Relaxed structures: SrPdZnSn2

The outermost plane of Pd on both faces of a (100) film of SrPdZnSn2 was replaced by Ni, Pt or Au. The film has 20 atoms in its cell. They relaxed, at the in-plane lattice that an earlier step gave it.

A (100) film of SrPdZnSn2, about 9 Å thick (on the ordered crystal's own axes), relaxed in PBEsol:
20
Lattice="4.5281 0 0 0 11.2669 0 0 0 19.7922" pbc="T T F"
Sn 0 5.704 6.304
Sn 2.264 9.764 6.328
Pd 2.264 7.113 6.501
Sr 2.264 2.93 6.705
Zn 0 11.152 6.754
Pd 0 4.268 8.692
Sn 2.264 5.716 8.724
Sr 0 8.408 8.71
Zn 2.264 11.213 8.697
Sn 0 1.623 8.819
Sn 2.264 9.644 10.973
Zn 0 0.054 11.096
Sr 2.264 2.859 11.083
Sn 0 5.551 11.068
Pd 2.264 6.999 11.101
Zn 2.264 0.115 13.038
Sr 0 8.337 13.088
Pd 0 4.154 13.292
Sn 0 1.503 13.464
Sn 2.264 5.563 13.488

A (100) film of SrPdZnSn2, about 9 Å thick (on the ordered crystal's own axes), relaxed in r2SCAN:
20
Lattice="4.5281 0 0 0 11.2669 0 0 0 19.7922" pbc="T T F"
Sn 0 5.69 6.26
Sn 2.264 9.823 6.311
Pd 2.264 7.136 6.449
Sr 2.264 2.927 6.611
Zn 0 11.192 6.665
Pd 0 4.284 8.697
Sn 2.264 5.733 8.686
Sr 0 8.429 8.691
Zn 2.264 11.209 8.726
Sn 0 1.626 8.774
Sn 2.264 9.641 11.018
Zn 0 0.058 11.066
Sr 2.264 2.838 11.101
Sn 0 5.534 11.106
Pd 2.264 6.983 11.095
Zn 2.264 0.074 13.127
Sr 0 8.34 13.182
Pd 0 4.131 13.343
Sn 0 1.444 13.482
Sn 2.264 5.577 13.532

A (100) film of SrPdZnSn2, about 9 Å thick (on the ordered crystal's own axes), with Ni for the outermost Pd, relaxed in PBEsol:
20
Lattice="4.5281 0 0 0 11.2669 0 0 0 20.1846" pbc="T T F"
Sn 0 5.909 6.549
Sn 2.264 9.438 6.605
Ni 2.264 6.959 6.843
Sr 2.264 3.059 6.872
Zn 0 10.917 6.96
Pd 0 4.232 8.824
Zn 2.264 11.133 8.848
Sn 0 1.545 8.869
Sn 2.264 5.742 8.979
Sr 0 8.415 9.084
Sr 2.264 2.852 11.101
Sn 0 5.525 11.206
Zn 0 0.134 11.337
Sn 2.264 9.722 11.316
Pd 2.264 7.035 11.36
Zn 2.264 0.35 13.225
Ni 0 4.308 13.342
Sr 0 8.208 13.313
Sn 0 1.829 13.579
Sn 2.264 5.358 13.635

A (100) film of SrPdZnSn2, about 9 Å thick (on the ordered crystal's own axes), with Ni for the outermost Pd, relaxed in r2SCAN:
20
Lattice="4.5281 0 0 0 11.2669 0 0 0 20.1846" pbc="T T F"
Sn 0 5.9 6.501
Sn 2.264 9.467 6.562
Sr 2.264 3.055 6.792
Ni 2.264 6.969 6.82
Zn 0 10.936 6.884
Sn 0 1.535 8.831
Pd 0 4.236 8.823
Zn 2.264 11.129 8.839
Sn 2.264 5.745 8.959
Sr 0 8.435 9.068
Sr 2.264 2.832 11.116
Sn 0 5.522 11.226
Zn 0 0.137 11.346
Pd 2.264 7.031 11.361
Sn 2.264 9.731 11.354
Zn 2.264 0.33 13.3
Ni 0 4.298 13.364
Sr 0 8.212 13.392
Sn 0 1.8 13.622
Sn 2.264 5.366 13.684

A (100) film of SrPdZnSn2, about 9 Å thick (on the ordered crystal's own axes), with Pt for the outermost Pd, relaxed in PBEsol:
20
Lattice="4.5281 0 0 0 11.2669 0 0 0 20.1846" pbc="T T F"
Sn 0 5.764 6.473
Sn 2.264 9.737 6.488
Pt 2.264 7.122 6.805
Sr 2.264 2.945 6.901
Zn 0 11.126 6.934
Pd 0 4.254 8.843
Sr 0 8.421 8.905
Zn 2.264 11.202 8.869
Sn 0 1.602 8.998
Sn 2.264 5.672 8.983
Sn 0 5.595 11.201
Sn 2.264 9.665 11.187
Zn 0 0.064 11.316
Sr 2.264 2.846 11.279
Pd 2.264 7.013 11.341
Zn 2.264 0.141 13.251
Sr 0 8.322 13.284
Pt 0 4.145 13.38
Sn 0 1.53 13.697
Sn 2.264 5.503 13.712

A (100) film of SrPdZnSn2, about 9 Å thick (on the ordered crystal's own axes), with Pt for the outermost Pd, relaxed in r2SCAN:
20
Lattice="4.5281 0 0 0 11.2669 0 0 0 20.1846" pbc="T T F"
Sn 0 5.757 6.411
Sn 2.264 9.752 6.47
Sr 2.264 2.957 6.81
Pt 2.264 7.118 6.771
Zn 0 11.133 6.862
Pd 0 4.261 8.835
Sn 0 1.594 8.946
Sr 0 8.435 8.904
Zn 2.264 11.192 8.879
Sn 2.264 5.685 8.967
Sn 0 5.582 11.217
Sn 2.264 9.672 11.239
Zn 0 0.074 11.305
Sr 2.264 2.832 11.28
Pd 2.264 7.006 11.35
Zn 2.264 0.133 13.323
Pt 0 4.149 13.414
Sr 0 8.31 13.375
Sn 0 1.515 13.715
Sn 2.264 5.51 13.773

A (100) film of SrPdZnSn2, about 9 Å thick (on the ordered crystal's own axes), with Au for the outermost Pd, relaxed in PBEsol:
20
Lattice="4.5281 0 0 0 11.2669 0 0 0 20.1846" pbc="T T F"
Sn 2.264 10.01 6.449
Sn 0 5.652 6.515
Au 2.264 7.32 6.709
Zn 0 0.05 6.871
Sr 2.264 2.853 6.875
Sr 0 8.467 8.843
Pd 0 4.276 8.916
Sn 2.264 5.678 8.908
Zn 2.264 11.227 8.943
Sn 0 1.641 9.036
Sn 2.264 9.626 11.148
Zn 0 0.04 11.241
Sr 2.264 2.8 11.342
Sn 0 5.589 11.276
Pd 2.264 6.991 11.268
Sr 0 8.414 13.309
Zn 2.264 11.217 13.313
Au 0 3.947 13.475
Sn 0 1.257 13.736
Sn 2.264 5.615 13.669

A (100) film of SrPdZnSn2, about 9 Å thick (on the ordered crystal's own axes), with Au for the outermost Pd, relaxed in r2SCAN:
20
Lattice="4.5281 0 0 0 11.2669 0 0 0 20.1846" pbc="T T F"
Sn 2.264 10.03 6.41
Sn 0 5.621 6.477
Au 2.264 7.324 6.652
Zn 0 0.055 6.85
Sr 2.264 2.835 6.796
Sr 0 8.463 8.817
Pd 0 4.289 8.93
Sn 2.264 5.679 8.87
Zn 2.264 11.222 8.935
Sn 0 1.646 9.023
Zn 0 0.045 11.25
Sn 2.264 9.621 11.162
Sn 0 5.588 11.314
Pd 2.264 6.978 11.254
Sr 2.264 2.804 11.367
Zn 2.264 11.212 13.335
Sr 0 8.432 13.389
Au 0 3.943 13.533
Sn 2.264 5.646 13.707
Sn 0 1.237 13.775
